HfV3SiC2 (Cmcm)

This crystal was derived from Zr4SiC2 (Cmcm) by replacing 25% of the Zr by Hf in an ordered pattern, then replacing Zr by V.

Structure relaxed by r2SCAN in our DFT code. Relaxed separately: the hybrid HSE06 (our DFT code), PBEsol (our DFT code) and the machine-learned potential MACE-MPA-0.

Computing times, on virtual CPUs of a shared AMD EPYC server
Method | k-points | One run
r2SCAN (our DFT code) | 10×10×3 | 93 s on 1 CPU
r2SCAN (GPAW) | 10×10×3 | not given
PBEsol (our DFT code) | 10×10×3 | 59 s on 1 CPU
HSE06 (our DFT code) | 10×10×3 | 2.3 min on 8 CPUs
MACE-MPA-0 | n/a | under 1 s on 1 CPU
One run is the wall time to compute the 14-atom cell from scratch, at fixed geometry with those k-points, plus any analysis of its bands, orbitals and charges, which differs between methods.

A machine-learned potential finds that this structure, once disturbed, distorts and gains at least 10 meV per atom. The formation energy's elemental references include diamond-cubic C. HSE06 tends to make a metal's bands too wide and its moments too large, so a GGA is often nearer to measurement. The density of states is a broadened average over interpolated bands, and can be 20% or more from the value at the Fermi level itself.

Property | r2SCAN | HSE06 | PBEsol | MACE-MPA-0
Formation energy (eV/atom) | −0.648 | −0.659 | −0.625 | −0.590
Volume per atom (Å³) | 12.01 | 11.84 | 11.79 | 11.98
Bulk modulus (GPa) | n/a | n/a | 220 | 215
Density of states within 0.4 eV of E_F (states/eV per atom) | 0.57 | 0.38 | 0.60 | n/a
Shear modulus (GPa) | n/a | n/a | 106 | 91
Debye temperature from elasticity (K) | n/a | n/a | 541 | 503
Highest phonon at Γ (cm⁻¹) | n/a | n/a | 688 | 558

It has no band gap in r2SCAN, and the states at the Fermi level are mainly V d. It has none in HSE06 either.

At 0 K, PBEsol finds it unstable, with imaginary vibration at the zone centre (down to 37i cm⁻¹).

The crystal is orthorhombic, Cmcm (No. 63), with a = 3.111 Å, b = 9.985 Å, c = 10.826 Å. Its sites are C 8f (0, 0.633, 0.0533); Si 4c (0, 0.141, 3/4); V 4a (0, 0, 0), 8f (0, 0.255, 0.1012); Hf 4c (0, 0.569, 1/4).